Crystal record: Sc2Os3Co (R-3m)

Sc2Os3Co was built from Sc2Ru3Co (R-3m) by replacing Ru by Os.

The geometry is from r2SCAN (our DFT code, 500 eV cutoff) under symmetry constraints. Values from the hybrid HSE06 (our DFT code), PBEsol (our DFT code) and the machine-learned potential MACE-MPA-0 follow a separate relaxation.

Computing times, on virtual CPUs of a shared AMD EPYC server
Method | k-points | One run
r2SCAN (our DFT code) | 9×9×9 | 79 s on 1 CPU
r2SCAN (VASP) | 9×9×9 | not given
PBEsol (our DFT code) | 9×9×9 | 66 s on 1 CPU
r2SCAN (our DFT code, second run) | 9×9×9 | 66 s on 1 CPU
HSE06 (our DFT code) | 9×9×9 | 57 s on 16 CPUs
MACE-MPA-0 | n/a | under 1 s on 1 CPU
PBEsol+DMFT (w2dynamics) | 8×8×8 | not given
One run is the wall time to compute the 6-atom cell from scratch, at fixed geometry with those k-points, plus any analysis of its bands, orbitals and charges, which differs between methods. DMFT's k-points and times are for primitive cells, which can have fewer atoms, and one run covers its bands and all the iterations of its loop.

r2SCAN tends to overstate a metal's moments. HSE06 tends to make a metal's bands too wide and its moments too large, so a GGA is often nearer to measurement. The density of states is a broadened average over interpolated bands, and can be 20% or more from the value at the Fermi level itself. Bulk Sc2Os3Co (Sc2Os3Co) was computed with parallel spins. At its relaxed geometry under PBEsol, one antiparallel start ends within 15 meV per magnetic atom, so the true order is left open. That test may not hold for r2SCAN, which finds much larger moments.

Formation energy (eV/atom): r2SCAN gives −0.399, HSE06 gives −0.388, PBEsol gives −0.351, MACE-MPA-0 gives −0.360
Spin moment per atom (μB): r2SCAN gives 0.19, HSE06 gives 0.22, PBEsol gives 0.06
Volume per atom (Å³): r2SCAN gives 15.83, HSE06 gives 15.93, PBEsol gives 15.46, MACE-MPA-0 gives 16.06
Bulk modulus (GPa): MACE-MPA-0 gives 220
Density of states within 0.4 eV of E_F (states/eV per atom): r2SCAN gives 0.71, HSE06 gives 0.49, PBEsol gives 0.93

It has no band gap in r2SCAN. It has none in HSE06 either. Dynamical mean-field theory (PBEsol+DMFT in w2dynamics; U = 7.3 eV and J = 0.88 eV on Co d) describes the paramagnet at 600 K. Such results depend on U and J. The paramagnet is a Fermi liquid. It has a mass enhancement of 1.2 and no large unscreened d moment.

At 0 K, PBEsol finds no imaginary vibration at the zone centre.

The crystal is trigonal (R-3m). Its primitive cell in extended XYZ format, in Å:
6
Lattice="4.1389 2.5739 -1.4861 4.1389 0 2.9721 4.1389 -2.5739 -1.4861" pbc="T T T"
Sc 4.667 0 0
Sc 7.75 0 0
Co 0 0 0
Os 2.069 -1.287 -0.743
Os 2.069 1.287 -0.743
Os 2.069 0 1.486